Relaxed structures: Hf4CN3

In Hf4CN3, one Hf atom in 16 (next to 6 N) was replaced by Ti or Sn. All runs used one cell of 32 atoms, in which the atoms and the lattice relaxed.

Ti substituting for Hf (next to 6 N) in Hf4CN3 (Pm-3m), 1 in 16, relaxed in r2SCAN (VASP):
{"group": "Im-3m", "cell": {"a": 9.06}, "sites": [["C", "8c", 0.25, 0.25, 0.25], ["Hf", "6b", 0, 0, 0.5], ["Hf", "24h", 0, 0.2484, 0.2484], ["N", "12d", 0, 0.25, 0.5], ["N", "12e", 0, 0, 0.2502], ["Ti", "2a", 0, 0, 0]]}

Ti substituting for Hf (next to 6 N) in Hf4CN3 (Pm-3m), 1 in 16, relaxed in PBEsol (VASP):
{"group": "Im-3m", "cell": {"a": 9.014}, "sites": [["C", "8c", 0.25, 0.25, 0.25], ["Hf", "6b", 0, 0, 0.5], ["Hf", "24h", 0, 0.2486, 0.2486], ["N", "12d", 0, 0.25, 0.5], ["N", "12e", 0, 0, 0.2491], ["Ti", "2a", 0, 0, 0]]}

Sn substituting for Hf (next to 6 N) in Hf4CN3 (Pm-3m), 1 in 16, relaxed in r2SCAN (VASP):
{"group": "Im-3m", "cell": {"a": 9.147}, "sites": [["C", "8c", 0.25, 0.25, 0.25], ["Hf", "6b", 0, 0, 0.5], ["Hf", "24h", 0, 0.2519, 0.2519], ["N", "12d", 0, 0.25, 0.5], ["N", "12e", 0, 0, 0.2607], ["Sn", "2a", 0, 0, 0]]}

Sn substituting for Hf (next to 6 N) in Hf4CN3 (Pm-3m), 1 in 16, relaxed in PBEsol (VASP):
{"group": "Im-3m", "cell": {"a": 9.097}, "sites": [["C", "8c", 0.25, 0.25, 0.25], ["Hf", "6b", 0, 0, 0.5], ["Hf", "24h", 0, 0.252, 0.252], ["N", "12d", 0, 0.25, 0.5], ["N", "12e", 0, 0, 0.2591], ["Sn", "2a", 0, 0, 0]]}
